Magnetic moments of Ho2V6Ni6P7 (P-6)

The starting structure is that of Er2Fe6Co6P7 (P-6), with Er replaced by Ho, Fe replaced by V, and Co replaced by Ni.

VASP relaxed the atoms and the lattice in PBE, with PBE PAW potentials (P, V_pv, Ni_pv, Ho_3), a 520 eV cutoff, Gaussian smearing of 0.1 eV and 3×3×7 k-points along the computed cell's own vectors. The spins are collinear and spin–orbit coupling is left out, so no moment has an orbital part. An atom's moment is the part within a sphere round it, so the atoms' moments needn't add up to the cell's. In a test, such moments on V to Ni lay typically 0.2 to 0.4 μB from measured ordered moments. In a test, a search of spin orders like the one below ended with antiparallel spins for three in four known antiferromagnets, and with parallel ones for seven in eight ferromagnets.

Computing times, on virtual CPUs of a shared server
Method | k-points | Work | Runs | Total CPU time
PBE (VASP) | 3×3×7 | 1 cell of 21 atoms, relaxed | 4 | 6.1 h
A total includes any relaxation, mostly from another method's geometry, and further runs for band edges, spin states, other properties or references, whose cells and meshes can differ.

The 4f electrons of Ho are frozen in the core, as in Ho³⁺, so no computed moment includes theirs. By Hund's rules the free ion has 10 μB, from spin and orbit together, and a crystal's field can lower that. The PBE formation energy is against the pure elements, each relaxed by the same method, and has no fitted corrections. In a test on known compounds, such values lay typically 0.05 eV per atom from measured enthalpies, and over 0.18 in one case of ten. It doesn't show whether the crystal is stable against other compounds.

The crystal is hexagonal, P-6 (No. 174), with a = 9.343 Å, c = 3.659 Å. These and the sites are of the conventional cell, and the computed one has 21 atoms.

Element | Site | Position | Spin moment in PBE, without the 4f electrons of Ho (μB)
P | 1e | 2/3, 1/3, 0 | −0.03
P | 3k | 0.0789, 0.6248, 1/2 | −0.01
P | 3j | 0.2574, 0.0502, 0 | −0.01
V | 3k | 0.4481, 0.2401, 1/2 | 0.61
V | 3k | 0.0904, 0.3754, 1/2 | 0.25
Ni | 3j | 0.2311, 0.2760, 0 | 0.02
Ni | 3j | 0.5103, 0.0612, 0 | 0.04
Ho | 1b | 0, 0, 1/2 | 0.05
Ho | 1c | 1/3, 2/3, 0 | 0.04

Property | Method and value
Net spin moment of the 21-atom cell, without the 4f electrons of Ho | PBE gives 3.09 μB
Formation energy | PBE gives −0.839 eV/atom
Volume | PBE gives 13.17 Å³ per atom

In PBE the state given has parallel spins, and no gap or one of under 0.1 eV. Its spins started with sizes of 2.5 μB on V and 1.5 μB on Ni. The crystal was first relaxed from a start with parallel spins, and one other pattern of signs was then tried at that geometry. The first state is the one given. The other had antiparallel spins that don't cancel, with a net moment of 1.45 μB for this cell, and lay 6 meV per atom of V above it. So small a difference leaves the true order open. The relaxation kept the symmetry of the atoms and their starting spins. Any distortions of under 0.02 Å were then averaged out.